Eu3Y7RhCd3 (P63/mmc)

The starting structure is that of Y10RuCd3 (P63/mmc), with the Y on one of its sites replaced by Eu, and Ru replaced by Rh.

VASP relaxed the atoms and the lattice in PBE+U, with PBE PAW potentials (Y_sv, Rh_pv, Cd, Eu), a 520 eV cutoff, Gaussian smearing of 0.1 eV, U = 6 eV on Eu f and 3×3×3 k-points along the computed cell's own vectors. The spins are collinear and spin–orbit coupling is left out, so no moment has an orbital part. An atom's moment is the part within a sphere round it, so the atoms' moments needn't add up to the cell's. In a test, a search of spin orders like the one below ended with antiparallel spins for three in four known antiferromagnets, and with parallel ones for seven in eight ferromagnets.

Computing times, on virtual CPUs of a shared Intel Xeon server
Method | k-points | Work | Runs | Total CPU time
PBE+U (VASP) | 3×3×3 | 1 cell of 28 atoms, relaxed | 6 | 59 h
A total includes any relaxation, mostly from another method's geometry, and further runs for band edges, spin states, other properties or references, whose cells and meshes can differ.

The PBE+U formation energy is against the pure elements, each relaxed by the same method, and has no fitted corrections. In a test on known compounds, such values lay typically 0.05 eV per atom from measured enthalpies, and over 0.18 in one case of ten. It doesn't show whether the crystal is stable against other compounds.

The crystal is hexagonal (P63/mmc). Its 28-atom cell in extended XYZ format, in Å:
28
Lattice="9.8347 0 0 -4.9173 8.5171 0 0 0 10.0665" pbc="T T T"
Y 0 0 0
Y 0 0 5.033
Y 4.917 4.979 9.421
Y 3.064 1.769 9.421
Y 6.77 1.769 9.421
Y 0 3.538 0.646
Y 1.853 6.748 0.646
Y -1.853 6.748 0.646
Y 0 3.538 4.387
Y 1.853 6.748 4.387
Y -1.853 6.748 4.387
Y 4.917 4.979 5.679
Y 3.064 1.769 5.679
Y 6.77 1.769 5.679
Rh 4.917 2.839 7.55
Rh 0 5.678 2.517
Cd 0 1.868 7.55
Cd 3.299 7.583 7.55
Cd -3.299 7.583 7.55
Cd 4.917 6.649 2.517
Cd 1.618 0.934 2.517
Cd 8.217 0.934 2.517
Eu 0 7.816 7.55
Eu -1.852 4.609 7.55
Eu 1.852 4.609 7.55
Eu 4.917 0.701 2.517
Eu 6.769 3.908 2.517
Eu 3.066 3.908 2.517

Spin moments in μB, in the same order of atoms:
PBE+U: 0.00 0.00 0.01 0.01 0.01 −0.01 −0.01 −0.01 −0.01 −0.01 −0.01 0.01 0.01 0.01 −0.04 0.04 0.00 0.00 0.00 0.00 0.00 0.00 6.80 6.80 6.80 −6.80 −6.80 −6.80

Property | Method and value
Net spin moment of the 28-atom cell | PBE+U gives 0.00 μB
Formation energy | PBE+U gives −0.265 eV/atom
Volume | PBE+U gives 30.11 Å³ per atom

In PBE+U the state given has antiparallel spins that cancel, and no gap or one of under 0.1 eV. Its spins started with sizes of 7 μB on Eu. The crystal was first relaxed from a start with parallel spins, and two other patterns of signs were then tried at that geometry. The lower lay 12 meV per atom of Eu below the first state, so it was relaxed in its turn and is the one given. The first had parallel spins, with a net moment of 44.34 μB for this cell. An order that wasn't tried may lie lower. The relaxation kept the symmetry of the atoms and their starting spins. Any distortions of under 0.02 Å were then averaged out.